Crystal record: SbAsSSeI2 (Pm)

SbAsSSeI2 was built from Sb2SSeI2 (Pmn21; itself made from SbSI by substitution) by making a 1 + 1 superlattice of Sb and As (100) planes (on the ordered crystal's own axes).

How was it computed?
The geometry is from PBE+D3(BJ) (VASP, 370 eV cutoff) under symmetry constraints. Single-point runs followed with the hybrid HSE06@PBE (GPAW).

Computing times, on virtual CPUs of a shared server
Method | k-points | One run
PBE+D3(BJ) (VASP) | 6×3×3 | not given
mBJ (VASP) | 6×3×3 | not given
HSE06@PBE (GPAW) | 4×2×2 | 2.8 min on 4 CPUs
One run is the wall time to compute the 12-atom cell from scratch, at fixed geometry with those k-points, plus any analysis of its bands, orbitals and charges, which differs between methods.

Spin-orbit coupling is left out of the properties listed below, though the crystal holds I. The formation energy's elemental references include the I2 molecule and the S8 molecule.

Where are the atoms?
The crystal is monoclinic (Pm). Its primitive cell in fractional coordinates:
a, b, c = 3.975, 8.521, 10.129 Å; α, β, γ = 89.56°, 90°, 90°
S 0.5 0.4042 0.9633
S 0 0.5968 0.4533
Se 0 0.0809 0.0579
Se 0.5 0.9221 0.5364
As 0 0.8497 0.3734
As 0 0.3581 0.1193
Sb 0.5 0.6304 0.6287
Sb 0.5 0.132 0.8706
I 0 0.2785 0.6653
I 0.5 0.254 0.319
I 0 0.7643 0.8344
I 0.5 0.7289 0.1783

What does the calculation predict?
Property | Method and value
Band gap (eV) | PBE+D3(BJ) gives 1.21, HSE06@PBE gives 1.86
Formation energy (eV/atom) | PBE+D3(BJ) gives −0.413
Volume per atom (Å³) | PBE+D3(BJ) gives 28.59
Harmonic-mean electron mass (m_e) | PBE+D3(BJ) gives 0.281

In PBE+D3(BJ) the gap is indirect; the valence edge is mainly I p and Se p; the conduction edge is mainly As p and Sb p.

What is known of its stability?
At 0 K, the machine-learned potential PET-MAD-S 1.6+D3(BJ) finds it unstable, with imaginary vibration at the zone centre (down to 85i cm⁻¹).